Relaxed structures: W3MoSe8

One point defect at a time was put into W3MoSe8: W vacancy (site 1 of 3); W vacancy (site 2 of 3); W vacancy (site 3 of 3). The perfect cell has 24 atoms. Its lattice was held, and the atoms relaxed.

A neutral W vacancy (site 3 of 3) in W3MoSe8 (Pmm2), 24-atom cell, spin-polarized, relaxed in PBE+D3(BJ) (GPAW):
{"group": "Amm2", "cell": {"a": 12.757, "b": 6.555, "c": 11.353}, "sites": [["Mo", "4d", 0, 0.2494, 0.4163], ["Se", "4c", 0.1282, 0, 0.3273], ["Se", "4c", 0.1314, 0, 0.835], ["Se", "4c", 0.3677, 0, 0.6664], ["Se", "4c", 0.3679, 0, 0.1662], ["Se", "8f", 0.1284, 0.245, 0.0862], ["Se", "8f", 0.3677, 0.2498, 0.4163], ["W", "2a", 0, 0, 0.6685], ["W", "2b", 0.5, 0, 0.3329], ["W", "2b", 0.5, 0, 0.8331], ["W", "4e", 0.5, 0.25, 0.583]]}
